Ni6Co4CuAl (Imm2)

This crystal was built from Ni6Cu5Al (Immm) by replacing 80% of the Cu by Co in an ordered pattern.

Method
We optimised the atoms and lattice with plane-wave PBEsol in VASP, keeping the symmetry. We then ran r2SCAN (VASP) on the result. For comparison we relaxed it with the machine-learned potential MACE-MPA-0.

Computing times, on virtual CPUs of a shared Intel Xeon server
Method | k-points | One run
PBEsol (VASP) | 9×9×9 | 3.2 min on 16 CPUs
r2SCAN (VASP) | 9×9×9 | 16 min on 16 CPUs
MACE-MPA-0 | n/a | under 1 s on 1 CPU
One run is the wall time to compute the 12-atom cell from scratch, at fixed geometry with those k-points, plus any analysis of its bands, orbitals and charges, which differs between methods.

The density of states is a broadened average over interpolated bands, and can be 20% or more from the value at the Fermi level itself. The spins were started parallel, and another order may lie lower.

Properties
Property | Method and value
Formation energy (eV/atom) | PBEsol gives −0.086, MACE-MPA-0 gives −0.082
Spin moment per atom (μB) | PBEsol gives 0.74, r2SCAN gives 0.86
Volume per atom (Å³) | PBEsol gives 10.63, MACE-MPA-0 gives 11.18
Bulk modulus (GPa) | MACE-MPA-0 gives 189
Density of states within 0.4 eV of E_F (states/eV per atom) | PBEsol gives 1.12, r2SCAN gives 0.79

It has no band gap in PBEsol, and the states at the Fermi level are mainly Co d and Ni d.

Stability
At 0 K, MACE-MPA-0 finds no imaginary vibration in a supercell of 24 atoms. Its PBEsol energy of mixing from Ni6Cu5Al and Ni6Co5Al in the Immm structure is +21 meV/atom.

Structure
The crystal is orthorhombic (Imm2). Its primitive cell in fractional coordinates:
a, b, c = 3.48, 6.529, 6.529 Å; α, β, γ = 73.71°, 74.54°, 105.46°
Al 0 0.4993 0.4993
Ni 0.2487 0.2492 0.7518
Ni 0.7513 0.7518 0.2492
Ni 0.2499 0.582 0.0822
Ni 0.7491 0.4159 0.9177
Ni 0.7501 0.0822 0.582
Ni 0.2509 0.9177 0.4159
Co 0.5 0.006 0.006
Co 0 0.1659 0.1659
Co 0.5 0.3267 0.3267
Co 0.5 0.6689 0.6689
Cu 0 0.8344 0.8344